Orthorhombic Hg2Mg3S2Te3 from first principles

Hg2Mg3S2Te3 was built from Hg2Zn3S2Te3 (Imm2; itself made from ZnTe by substitution) by replacing Zn by Mg.

How was it computed?
The geometry is from r2SCAN (500 eV cutoff) under symmetry constraints. Values from the hybrid HSE06 and PBEsol follow a separate relaxation.

Computing times, on virtual CPUs of a shared Intel Xeon server
Method | k-points | One run
r2SCAN | 7×7×7 | 3.6 min on 2 CPUs
PBEsol | 7×7×7 | 4.3 min on 1 CPU
HSE06 | 4×4×4 | 2 min on 4 CPUs
HISS | 4×4×4 | 1.8 min on 4 CPUs
One run is the wall time to compute the 10-atom cell from scratch, at fixed geometry with those k-points, plus any analysis of its bands, orbitals and charges, which differs between methods. Semilocal runs correct the energies, forces and stresses of HSE06 and HISS for a coarse k-mesh, and a single run's time leaves them out.

Spin-orbit coupling is left out of the properties listed below, though the crystal holds Hg and Te. The formation energy's elemental references include the S8 molecule. The HSE06 k-mesh is coarse, which can put its gap about 0.05 eV off.

Where are the atoms?
{"space_group": "Imm2 (No. 44)", "abc_angstrom": [4.416, 4.423, 30.432], "angles": [90, 90, 90], "sites": [["S", "2b", 0.5, 0, 0.2464], ["S", "2b", 0.5, 0, 0.0584], ["Mg", "2a", 0, 0, 0.097], ["Mg", "2a", 0, 0, 0.7061], ["Mg", "2a", 0, 0, 0.2856], ["Te", "2b", 0, 0.5, 0.1519], ["Te", "2b", 0, 0.5, 0.3404], ["Te", "2b", 0.5, 0, 0.4549], ["Hg", "2a", 0, 0, 0.8975], ["Hg", "2a", 0, 0, 0.5118]]}

What is known of its stability?
At 0 K, r2SCAN finds no imaginary vibration at the zone centre.

What does the calculation predict?
Method | Band gap (eV) | Formation energy (eV/atom) | Volume per atom (Å³) | Bulk modulus (GPa)
r2SCAN | 0.73 | −0.851 | 29.72 | n/a
HSE06 | 1.11 | −0.845 | 29.67 | n/a
PBEsol | 0.38 | −0.695 | 29.19 | 44

In r2SCAN the gap is direct; the valence edge is mainly Te p. The hybrid HISS in a DFT program disagrees on the band gap, giving 1.44 eV.